Computed properties of Pt9Al2Ge (P-3m1)

This crystal was built from Ni9Al2Ge (P-3m1; itself made from Ni3Al by substitution) by replacing Ni by Pt.

Method
PBEsol: plane-wave DFT (VASP), gave the structure
SevenNet-l3i5: machine-learned potential, relaxed for itself

Computing times, on virtual CPUs of a shared server
Method | k-points | One run
PBEsol (VASP) | 8×8×6 | 2.9 min on 2 CPUs
r2SCAN (VASP) | 8×8×6 | 3.2 min on 16 CPUs
SevenNet-l3i5 | n/a | 1 s on 1 CPU
One run is the wall time to compute the 12-atom cell from scratch, at fixed geometry with those k-points, plus any analysis of its bands, orbitals and charges, which differs between methods.

A machine-learned potential finds that this structure, once disturbed, distorts and gains at least 7 meV per atom. The density of states is a broadened average over interpolated bands, and can be 20% or more from the value at the Fermi level itself.

Structure
The crystal is trigonal (P-3m1). Its primitive cell in extended XYZ format, in Å:
12
Lattice="5.492 0 0 -2.746 4.7562 0 0 0 6.7328" pbc="T T T"
Al 0 3.171 4.482
Al 2.746 1.585 2.251
Pt 1.373 2.378 0
Pt 2.746 0 0
Pt 1.381 0.797 4.472
Pt 4.111 0.797 4.472
Pt 2.746 3.161 4.472
Pt 1.365 3.959 2.261
Pt -1.365 3.959 2.261
Pt 0 1.595 2.261
Pt -1.373 2.378 0
Ge 0 0 0

Properties
Property | Method and value
Formation energy (eV/atom) | PBEsol gives −0.578, SevenNet-l3i5 gives −0.562
Volume per atom (Å³) | PBEsol gives 14.66, SevenNet-l3i5 gives 15.25
Bulk modulus (GPa) | SevenNet-l3i5 gives 214
Density of states within 0.4 eV of E_F (states/eV per atom) | PBEsol gives 0.46

It has no band gap in PBEsol, and the states at the Fermi level are mainly Pt d.

Stability
At 0 K, SevenNet-l3i5 finds it unstable, with imaginary vibration at the zone centre (down to 44i cm⁻¹).